Computed properties of RbNaF2 (P4/mmm)

This crystal was derived from NaF (Fm-3m) by replacing 50% of the Na by Rb in an ordered pattern.

The geometry is from r2SCAN (VASP, 520 eV cutoff) under symmetry constraints. Single-point runs followed with the hybrid HSE06@PBE (GPAW). Values from PBEsol (Quantum ESPRESSO) and the machine-learned potential PET-MAD-S 1.6 follow a separate relaxation.

Computing times, on virtual CPUs of a shared server
Method | k-points | One run
r2SCAN (VASP) | 8×8×6 | not given
r2SCAN (GPAW) | 8×8×6 | 2.1 min on 2 CPUs
PBEsol (Quantum ESPRESSO) | 8×8×6 | not given
LAK (VASP) | 8×8×6 | not given
HSE06@PBE (GPAW) | 5×5×3 | 49 s on 2 CPUs
PET-MAD-S 1.6 | n/a | under 1 s on 1 CPU
One run is the wall time to compute the 4-atom cell from scratch, at fixed geometry with those k-points, plus any analysis of its bands, orbitals and charges, which differs between methods.

Property | Method and value
Band gap (eV) | r2SCAN gives 5.53, HSE06@PBE gives 6.84, PBEsol gives 4.75
Formation energy (eV/atom) | r2SCAN gives −2.762, PBEsol gives −2.554, PET-MAD-S 1.6 gives −2.760
Volume per atom (Å³) | r2SCAN gives 18.50, PBEsol gives 18.44, PET-MAD-S 1.6 gives 18.59
Bulk modulus (GPa) | PET-MAD-S 1.6 gives 36
Harmonic-mean electron mass (m_e) | r2SCAN gives 0.551

In r2SCAN the gap is indirect; the valence edge is mainly F p; the conduction edge is mainly Na s and F s. Local-orbital LDA in the program CP2K disagrees on the harmonic-mean electron mass, giving 1.117 m_e.

At 0 K, PET-MAD-S 1.6 finds it unstable, with imaginary vibration at the zone centre (down to 131i cm⁻¹).

The crystal is tetragonal (P4/mmm). Its primitive cell in POSCAR format:
RbNaF2
1.0
0 -2.6471 -2.6471
0 2.6471 -2.6471
5.2814 0 0
F Rb Na
2 1 1
Direct
0 0 0.5
0.5 0.5 0
0 0 0
0.5 0.5 0.5

Rb has 6 F at 2.64 to 2.65 Å; Na has 6 F at 2.64 to 2.65 Å.